Relaxed structures: Cr2Ru3Rh3Zn4

In Cr2Ru3Rh3Zn4, every Zn atom was replaced by Cd or Hg. Each began in the structure of Cr2Ru3Rh3Zn4, and the atoms and the lattice relaxed within its symmetry.

Cr2Ru3Rh3Zn4 (Pmmm), spin-polarized, relaxed in PBEsol (VASP):
{"group": "Pmmm", "cell": {"a": 2.938, "b": 5.892, "c": 9.023}, "sites": [["Cr", "2m", 0, 0.2707, 0], ["Rh", "1d", 0.5, 0, 0.5], ["Rh", "2s", 0.5, 0, 0.1556], ["Ru", "1h", 0.5, 0.5, 0.5], ["Ru", "2t", 0.5, 0.5, 0.1641], ["Zn", "4u", 0, 0.2438, 0.3343]]}

Cr2Ru3Rh3Hg4 (Pmmm), held on the lattice of Cr2Ru3Rh3Zn4, spin-polarized, relaxed in PBEsol (VASP):
{"group": "Pmmm", "cell": {"a": 2.937, "b": 5.892, "c": 9.026}, "sites": [["Cr", "2m", 0, 0.2548, 0], ["Hg", "4u", 0, 0.2488, 0.3246], ["Rh", "1d", 0.5, 0, 0.5], ["Rh", "2s", 0.5, 0, 0.1424], ["Ru", "1h", 0.5, 0.5, 0.5], ["Ru", "2t", 0.5, 0.5, 0.141]]}
